Relaxed structures: AlN

Shear strain was applied to AlN between [11-20] and [1-100]. The strain is the decrease of the right angle between them, in hundredths of a radian. Only the atoms relaxed in the strained cells.

AlN (P63mc), relaxed in HISS (our DFT code):
{"group": "P6_3mc", "cell": {"a": 3.092, "c": 4.945}, "sites": [["Al", "2b", "1/3", "2/3", 0.0014], ["N", "2b", "1/3", "2/3", 0.3836]]}

AlN (P63mc), +1.12% shear strain between [11-20] and [1-100], relaxed in HSE06 (our DFT code):
{"group": "P2_1", "cell": {"a": 3.09, "b": 4.969, "c": 3.105, "beta": 119.52}, "sites": [["Al", "2a", 0.3333, 0.9985, 0.6672], ["N", "2a", 0.3333, 0.6165, 0.6685]]}

AlN (P63mc), +1.12% shear strain between [11-20] and [1-100], relaxed in PBEsol (GPAW):
{"group": "P2_1", "cell": {"a": 3.106, "b": 4.996, "c": 3.121, "beta": 119.52}, "sites": [["Al", "2a", 0.3333, 0.9985, 0.6673], ["N", "2a", 0.3333, 0.6165, 0.6685]]}

AlN (P63mc), +1.12% shear strain between [11-20] and [1-100], relaxed in r2SCAN (our DFT code):
{"group": "P2_1", "cell": {"a": 3.092, "b": 4.978, "c": 3.107, "beta": 119.52}, "sites": [["Al", "2a", 0.3333, 0.9983, 0.6672], ["N", "2a", 0.3333, 0.6167, 0.6685]]}

AlN (P63mc), +1.12% shear strain between [11-20] and [1-100], relaxed in HISS (our DFT code):
{"group": "P2_1", "cell": {"a": 3.077, "b": 4.945, "c": 3.092, "beta": 119.52}, "sites": [["Al", "2a", 0.3333, 0.9986, 0.6673], ["N", "2a", 0.3333, 0.6164, 0.6684]]}

AlN (P63mc), +2.25% shear strain between [11-20] and [1-100], relaxed in HSE06 (our DFT code):
{"group": "P2_1", "cell": {"a": 3.075, "b": 4.969, "c": 3.105, "beta": 119.03}, "sites": [["Al", "2a", 0.3333, 0.9985, 0.6678], ["N", "2a", 0.3332, 0.6165, 0.6703]]}

AlN (P63mc), +2.25% shear strain between [11-20] and [1-100], relaxed in PBEsol (GPAW):
{"group": "P2_1", "cell": {"a": 3.091, "b": 4.996, "c": 3.121, "beta": 119.03}, "sites": [["Al", "2a", 0.3333, 0.9985, 0.6678], ["N", "2a", 0.3332, 0.6165, 0.6704]]}

AlN (P63mc), +2.25% shear strain between [11-20] and [1-100], relaxed in r2SCAN (our DFT code):
{"group": "P2_1", "cell": {"a": 3.077, "b": 4.978, "c": 3.107, "beta": 119.03}, "sites": [["Al", "2a", 0.3333, 0.9983, 0.6678], ["N", "2a", 0.3332, 0.6167, 0.6702]]}

AlN (P63mc), +2.25% shear strain between [11-20] and [1-100], relaxed in HISS (our DFT code):
{"group": "P2_1", "cell": {"a": 3.062, "b": 4.945, "c": 3.092, "beta": 119.03}, "sites": [["Al", "2a", 0.3333, 0.9986, 0.6678], ["N", "2a", 0.3332, 0.6164, 0.6701]]}

AlN (P63mc), +3.38% shear strain between [11-20] and [1-100], relaxed in HSE06 (our DFT code):
{"group": "P2_1", "cell": {"a": 3.06, "b": 4.969, "c": 3.105, "beta": 118.54}, "sites": [["Al", "2a", 0.3333, 0.9985, 0.6683], ["N", "2a", 0.333, 0.6165, 0.672]]}

AlN (P63mc), +3.38% shear strain between [11-20] and [1-100], relaxed in PBEsol (GPAW):
{"group": "P2_1", "cell": {"a": 3.075, "b": 4.996, "c": 3.121, "beta": 118.54}, "sites": [["Al", "2a", 0.3333, 0.9985, 0.6684], ["N", "2a", 0.333, 0.6165, 0.6722]]}

AlN (P63mc), +3.38% shear strain between [11-20] and [1-100], relaxed in r2SCAN (our DFT code):
{"group": "P2_1", "cell": {"a": 3.061, "b": 4.978, "c": 3.107, "beta": 118.54}, "sites": [["Al", "2a", 0.3333, 0.9983, 0.6683], ["N", "2a", 0.333, 0.6167, 0.672]]}

AlN (P63mc), +3.38% shear strain between [11-20] and [1-100], relaxed in HISS (our DFT code):
{"group": "P2_1", "cell": {"a": 3.047, "b": 4.945, "c": 3.092, "beta": 118.54}, "sites": [["Al", "2a", 0.3333, 0.9986, 0.6684], ["N", "2a", 0.333, 0.6164, 0.6718]]}
